Crystal record: La2CuHfS6 (Fm-3m)

La2CuHfS6 was modelled from La2CuTiO6 (Fm-3m; itself made from La2CoTiO6 by substitution) by replacing O by S, then replacing Ti by Hf.

Method
PBEsol: plane-wave DFT (GPAW), gave the structure
SevenNet-0: machine-learned potential, relaxed for itself

Computing times, on virtual CPUs of a shared server
Method | k-points | One run
PBEsol (GPAW) | 6×6×6 | 4.6 min on 2 CPUs
r2SCAN (VASP) | 6×6×6 | not given
SevenNet-0 | n/a | under 1 s on 1 CPU
One run is the wall time to compute the 10-atom cell from scratch, at fixed geometry with those k-points, plus any analysis of its bands, orbitals and charges, which differs between methods.

A machine-learned potential finds that this structure, once disturbed, distorts and gains at least 291 meV per atom. The density of states is a broadened average over interpolated bands, and can be 20% or more from the value at the Fermi level itself. The formation energy's elemental references include the S8 molecule.

Structure
The crystal is cubic (Fm-3m). Its primitive cell in fractional coordinates:
a, b, c = 6.671, 6.671, 6.671 Å; α, β, γ = 60°, 60°, 60°
S 0.2573 0.7427 0.2573
S 0.2573 0.7427 0.7427
S 0.7427 0.2573 0.7427
S 0.7427 0.2573 0.2573
S 0.7427 0.7427 0.2573
S 0.2573 0.2573 0.7427
Hf 0 0 0
Cu 0.5 0.5 0.5
La 0.75 0.75 0.75
La 0.25 0.25 0.25

Properties
Formation energy (eV/atom): PBEsol gives −1.356, SevenNet-0 gives −1.338
Volume per atom (Å³): PBEsol gives 20.99, SevenNet-0 gives 21.89
Density of states at E_F (states/eV per atom): PBEsol gives 0.29

It has no band gap in PBEsol, and the states at the Fermi level are mainly S p and Cu d.

Stability
At 0 K, SevenNet-0 finds it unstable, with imaginary vibration at the zone centre (down to 163i cm⁻¹).